Relaxed structures: PtTe2

In a sheet of PtTe2, one Pt atom in 12 was replaced by V, Ta or Bi. All runs used one cell of 36 atoms, in which the atoms and the in-plane lattice relaxed.

V substituting for Pt in a sheet of PtTe2, 1 in 12, spin-polarized, relaxed in PBE (GPAW):
36
Lattice="0 13.8073 0 -11.9575 -6.9036 0 0 0 15.8924" pbc="T T F"
Te -9.943 -5.74 6.472
Te -7.973 -2.305 6.539
Te -3.977 -2.296 6.547
Te -9.967 1.153 6.539
Te -5.975 1.151 6.539
Te -2.015 1.163 6.472
Te -7.98 4.607 6.547
Te -3.985 4.599 6.539
Te 0 4.593 6.547
Te -5.982 8.055 6.539
Te -1.991 8.057 6.539
Te 0 11.481 6.472
Pt -9.967 -3.456 7.946
Pt -5.979 -3.452 7.946
Pt -7.972 0 7.946
Pt -3.981 0 7.946
V 0 0 7.946
Pt -1.99 3.447 7.946
Pt -9.967 3.456 7.946
Pt -5.979 3.452 7.946
Pt -7.977 6.904 7.946
Pt -3.986 6.904 7.946
Pt 0 6.904 7.946
Pt -1.99 10.36 7.946
Te -7.98 -4.607 9.345
Te -3.977 2.296 9.345
Te 0 9.215 9.345
Te -9.967 -1.153 9.353
Te -5.975 -1.151 9.353
Te -2.015 -1.163 9.42
Te -7.973 2.305 9.353
Te 0 2.326 9.42
Te -9.943 5.74 9.42
Te -5.982 5.752 9.353
Te -1.991 5.75 9.353
Te -3.985 9.208 9.353

Ta substituting for Pt in a sheet of PtTe2, 1 in 12, spin-polarized, relaxed in PBE (GPAW):
36
Lattice="0 13.7163 0 -12.0268 -6.8582 0 0 0 15.8924" pbc="T T F"
Te -2.158 1.166 6.34
Te -9.889 8.025 6.34
Te -6.079 1.088 6.535
Te -8.024 4.538 6.53
Te -5.969 7.946 6.535
Te -4.023 11.396 6.53
Te -8.095 -2.374 6.597
Te -10.066 1.14 6.57
Te -3.952 4.485 6.597
Te -0.01 4.522 6.582
Te -1.982 7.998 6.57
Te -0.01 11.583 6.583
Pt -4.056 -0.025 7.911
Ta -0.01 0.55 7.907
Pt -6.025 3.395 7.937
Pt -10.054 3.477 7.944
Pt -7.991 6.833 7.911
Pt -6.022 10.253 7.937
Pt -1.993 10.335 7.944
Pt -10.082 -3.527 8.009
Pt -8.068 -0.042 7.96
Pt -1.965 3.331 8.009
Pt -3.979 6.816 7.96
Pt -0.01 6.837 7.993
Te -1.997 -1.06 9.34
Te -8.051 2.283 9.33
Te -10.051 5.798 9.34
Te -3.996 9.141 9.33
Te -10.044 -1.202 9.377
Te -6.043 -1.174 9.352
Te -4.039 2.231 9.363
Te -6.004 5.684 9.352
Te -2.004 5.657 9.377
Te -8.009 9.089 9.363
Te -0.01 9.182 9.351
Te -0.01 2.479 9.778

Bi substituting for Pt in a sheet of PtTe2, 1 in 12, spin-polarized, relaxed in PBE (GPAW):
36
Lattice="0 13.9496 0 -12.0807 -6.9748 0 0 0 15.8924" pbc="T T F"
Te -9.81 -5.664 6.384
Te -2.271 1.311 6.384
Te 0 11.328 6.384
Te -8.046 -2.318 6.555
Te -4.031 -2.327 6.56
Te -10.066 1.152 6.555
Te -6.05 1.166 6.555
Te -8.049 4.647 6.56
Te -4.035 4.656 6.555
Te 0 4.655 6.56
Te -6.031 8.141 6.555
Te -2.015 8.127 6.555
Pt -10.048 -3.455 7.946
Pt -6.04 -3.487 7.946
Pt -8.054 0 7.946
Pt -4.064 0 7.946
Bi 0 0 7.946
Pt -10.048 3.455 7.946
Pt -6.04 3.487 7.946
Pt -2.032 3.52 7.946
Pt -8.016 6.975 7.946
Pt -4.027 6.975 7.946
Pt 0 6.975 7.946
Pt -2.032 10.43 7.946
Te -8.049 -4.647 9.332
Te -10.066 -1.152 9.337
Te -6.05 -1.166 9.337
Te -8.046 2.318 9.337
Te -4.031 2.327 9.332
Te -6.031 5.808 9.337
Te -2.015 5.823 9.337
Te -4.035 9.293 9.337
Te 0 9.295 9.332
Te -2.271 -1.311 9.509
Te 0 2.622 9.509
Te -9.81 5.664 9.509
